Computed properties of Mg5Ag4Zn (P4/mmm)

The starting structure is a calculated one from the Alexandria database (agm003643306).

Method
r2SCAN: meta-GGA DFT (our DFT code), gave the structure
PET-OMat-S: machine-learned potential, relaxed for itself

Computing times, on virtual CPUs of a shared AMD EPYC server
Method | k-points | One run
r2SCAN (our DFT code) | 9×9×2 | 42 s on 1 CPU
r2SCAN (VASP) | 9×9×2 | not given
MGGAC (VASP) | 9×9×2 | not given
r2SCAN+rVV10 (our DFT code) | 9×9×2 | 26 s on 1 CPU
HSE06 (our DFT code) | 9×9×2 | 34 s on 6 CPUs
PET-OMat-S | n/a | under 1 s on 1 CPU
One run is the wall time to compute the 10-atom cell from scratch, at fixed geometry with those k-points, plus any analysis of its bands, orbitals and charges, which differs between methods.

The density of states is a broadened average over interpolated bands, and can be 20% or more from the value at the Fermi level itself.

Structure
Tetragonal, P4/mmm (No. 123), with a = 3.337 Å, c = 16.083 Å
Mg 1a (0, 0, 0), 2g (0, 0, 0.2004), 2g (0, 0, 0.3999)
Zn 1d (1/2, 1/2, 1/2)
Ag 2h (1/2, 1/2, 0.1006), 2h (1/2, 1/2, 0.3011)

Stability
At 0 K, PET-OMat-S finds no imaginary vibration in a supercell of 40 atoms.

Properties
Method | Formation energy (eV/atom) | Volume per atom (Å³) | Bulk modulus (GPa) | Density of states at E_F (states/eV per atom)
r2SCAN | −0.183 | 17.90 | n/a | 0.24
PET-OMat-S | −0.220 | 18.39 | 60 | n/a

It has no band gap in r2SCAN. It has none in HSE06 either.